Relaxed structures: Ti2FeCoSb2

One point defect at a time was put into Ti2FeCoSb2: Ti vacancy; Fe-on-Co antisite. The perfect cell has 24 atoms. Its lattice was held, and the atoms relaxed.

A neutral Ti vacancy in Ti2FeCoSb2 (I-42d), 24-atom cell, spin-polarized, relaxed in r2SCAN (doubtful):
23
Lattice="2.9578 -2.9578 -5.9106 2.9578 -2.9578 5.9106 -5.9155 -5.9155 0" pbc="T T T"
Sb -1.454 -7.416 -4.441
Sb 1.492 -4.428 -4.445
Fe 2.956 -5.899 -2.965
Fe -2.877 -5.991 -2.856
Sb -1.477 -10.299 -1.482
Sb 1.503 -7.401 -1.496
Ti 1.506 -4.409 -1.504
Sb -1.477 -4.349 -1.472
Sb 1.444 -1.509 -1.453
Fe -0.081 -5.983 -0.073
Fe -0.003 -11.811 -0.005
Co 2.951 -8.837 0.024
Co 2.926 -2.99 0.028
Sb -1.469 -7.452 1.504
Ti -4.408 -7.402 1.494
Ti 1.541 -7.404 1.465
Sb 1.444 -4.457 1.469
Ti 4.382 -4.458 1.465
Ti -1.511 -4.41 1.497
Co -2.918 -5.919 2.945
Co 2.954 -5.911 2.911
Ti -1.496 -7.348 4.45
Ti 1.467 -4.406 4.418

A neutral Ti vacancy in Ti2FeCoSb2 (I-42d), 24-atom cell, spin-polarized, relaxed in PBEsol (doubtful):
23
Lattice="2.9209 -2.9209 -5.8471 2.9209 -2.9209 5.8471 -5.8418 -5.8418 0" pbc="T T T"
Sb -1.45 -7.314 -4.371
Sb 1.468 -4.377 -4.419
Co 0.002 -8.751 -2.888
Fe -2.859 -5.886 -2.827
Sb 1.488 -7.298 -1.471
Ti 1.473 -4.386 -1.526
Sb 4.375 -4.387 -1.465
Sb -1.449 -4.312 -1.46
Sb 1.422 -1.474 -1.452
Fe 0.003 -11.662 0.005
Co 2.909 -8.752 0.017
Co -2.905 -8.739 0.001
Fe -0.076 -5.901 -0.04
Sb 1.438 -4.389 1.424
Sb -1.45 -7.334 1.533
Ti 1.477 -7.32 1.454
Ti -1.468 -4.364 1.466
Ti 4.405 -4.408 1.456
Ti 1.434 -1.447 1.466
Co 2.915 -5.828 2.868
Fe 0.002 -2.921 2.887
Ti -1.467 -7.306 4.446
Ti 1.458 -4.343 4.357

A neutral Fe-on-Co antisite in Ti2FeCoSb2 (I-42d), 24-atom cell, spin-polarized, relaxed in r2SCAN (doubtful):
24
Lattice="2.9578 -2.9578 -5.9106 2.9578 -2.9578 5.9106 -5.9155 -5.9155 0" pbc="T T T"
Sb -1.478 -7.407 -4.424
Sb 1.482 -4.447 -4.432
Fe 2.958 -5.916 -2.941
Fe 0 -2.958 -2.949
Sb -1.467 -10.34 -1.489
Sb -4.429 -7.381 -1.477
Ti -1.49 -7.418 -1.475
Sb 1.467 -7.407 -1.489
Sb -1.487 -4.45 -1.477
Ti 1.496 -4.402 -1.447
Fe -0.004 -11.825 0
Co -2.951 -8.858 0
Fe 0.004 -5.922 0
Co -2.965 -2.973 0
Ti -1.495 -10.317 1.461
Ti -4.394 -7.389 1.463
Sb -1.479 -7.382 1.487
Ti 1.495 -7.43 1.461
Ti -1.521 -4.442 1.463
Sb 1.475 -4.426 1.479
Fe 0 -8.873 2.943
Co -2.958 -5.916 2.946
Ti -1.467 -7.371 4.436
Ti 1.462 -4.471 4.464

A neutral Fe-on-Co antisite in Ti2FeCoSb2 (I-42d), 24-atom cell, spin-polarized, relaxed in PBEsol:
24
Lattice="2.9209 -2.9209 -5.8471 2.9209 -2.9209 5.8471 -5.8418 -5.8418 0" pbc="T T T"
Sb -1.463 -7.309 -4.377
Sb 1.468 -4.383 -4.388
Co 0 -8.763 -2.92
Fe 2.921 -5.842 -2.919
Sb -4.385 -7.294 -1.465
Ti -1.464 -7.304 -1.456
Sb 1.459 -7.299 -1.466
Sb -1.457 -4.389 -1.465
Ti 1.46 -4.374 -1.465
Sb 4.383 -4.384 -1.466
Fe 0.001 -11.676 0
Co -2.918 -8.753 0
Fe -0.001 -5.85 0
Co -2.924 -2.931 0
Ti -1.461 -10.215 1.462
Ti -4.377 -7.301 1.459
Sb -1.458 -7.295 1.47
Ti 1.461 -7.311 1.462
Ti -1.465 -4.383 1.459
Sb 1.453 -4.38 1.459
Fe 0 -8.763 2.919
Fe 2.921 -5.842 2.921
Ti -1.457 -7.301 4.391
Ti 1.461 -4.389 4.382
